Relaxed structures: IrB2

Films of IrB2 were cut with (001) or (100) faces. Each has the bulk's composition, and bare surfaces. The in-plane lattice was held at the bulk's, and all atoms relaxed.

IrB2 (Pmmn), relaxed in MS-PBEl (VASP):
{"group": "Pmmn", "origin": 2, "cell": {"a": 3.138, "b": 4.507, "c": 4.021}, "sites": [["B", "4e", 0.25, 0.0503, 0.6508], ["Ir", "2a", 0.25, 0.25, 0.1633]]}

The (001) surface of IrB2 (Pmmn), 8.0 Å film, relaxed in r2SCAN (VASP):
12
Lattice="3.1554 0 0 0 4.5289 0 0 0 19.7074" pbc="T T F"
Ir 1.578 2.264 6.655
B 0 0.838 7.116
B 0 3.691 7.116
B 1.578 1.252 8.429
B 1.578 3.276 8.429
Ir 0 0 9.262
Ir 1.578 2.264 10.445
B 0 1.012 11.278
B 0 3.517 11.278
B 1.578 1.427 12.592
B 1.578 3.102 12.592
Ir 0 0 13.053

The (001) surface of IrB2 (Pmmn), 8.0 Å film, relaxed in PBEsol (Quantum ESPRESSO):
12
Lattice="3.1248 0 0 0 4.5069 0 0 0 19.7074" pbc="T T F"
Ir 1.562 2.253 6.653
B 0 0.844 7.149
B 0 3.663 7.149
B 1.562 1.252 8.431
B 1.562 3.255 8.431
Ir 0 0 9.267
Ir 1.562 2.253 10.44
B 0 1.001 11.276
B 0 3.506 11.276
B 1.562 1.41 12.559
B 1.562 3.097 12.559
Ir 0 0 13.055

The (001) surface of IrB2 (Pmmn), 8.0 Å film, relaxed in MS-PBEl (VASP):
12
Lattice="3.1379 0 0 0 4.5072 0 0 0 19.7074" pbc="T T F"
Ir 1.569 2.254 6.649
B 0 0.827 7.1
B 0 3.68 7.1
B 1.569 1.238 8.431
B 1.569 3.269 8.431
Ir 0 0 9.275
Ir 1.569 2.254 10.433
B 0 1.015 11.276
B 0 3.492 11.276
B 1.569 1.426 12.607
B 1.569 3.081 12.607
Ir 0 0 13.058

The (100) surface of IrB2 (Pmmn), 7.8 Å film, relaxed in r2SCAN (VASP):
15
Lattice="4.5289 0 0 0 4.0219 0 0 0 19.2513" pbc="T T F"
B 0.852 1.494 6.56
B 3.677 1.494 6.56
Ir 0 3.4 6.8
Ir 2.264 0.648 7.849
B 1.388 2.569 8.113
B 3.141 2.569 8.113
B 0.951 1.317 9.626
B 3.578 1.317 9.626
Ir 0 3.335 9.626
B 1.388 2.569 11.139
B 3.141 2.569 11.139
Ir 2.264 0.648 11.403
Ir 0 3.4 12.451
B 0.852 1.494 12.691
B 3.677 1.494 12.691

The (100) surface of IrB2 (Pmmn), 7.8 Å film, relaxed in PBEsol (Quantum ESPRESSO):
15
Lattice="4.5069 0 0 0 4.0071 0 0 0 19.2513" pbc="T T F"
B 0.851 1.494 6.578
B 3.656 1.494 6.578
Ir 0 3.403 6.827
Ir 2.253 0.635 7.859
B 1.378 2.55 8.131
B 3.129 2.55 8.131
B 0.954 1.312 9.626
B 3.553 1.312 9.626
Ir 0 3.33 9.626
B 1.378 2.55 11.12
B 3.129 2.55 11.12
Ir 2.253 0.635 11.392
Ir 0 3.403 12.424
B 0.851 1.494 12.673
B 3.656 1.494 12.673

The (100) surface of IrB2 (Pmmn), 7.8 Å film, relaxed in MS-PBEl (VASP):
15
Lattice="4.5072 0 0 0 4.0209 0 0 0 19.2513" pbc="T T F"
B 0.851 1.501 6.562
B 3.656 1.501 6.562
Ir 0 3.42 6.828
Ir 2.254 0.633 7.848
B 1.383 2.559 8.133
B 3.124 2.559 8.133
B 0.951 1.311 9.626
B 3.556 1.311 9.626
Ir 0 3.337 9.626
B 1.383 2.559 11.118
B 3.124 2.559 11.118
Ir 2.254 0.633 11.403
Ir 0 3.42 12.423
B 0.851 1.501 12.689
B 3.656 1.501 12.689
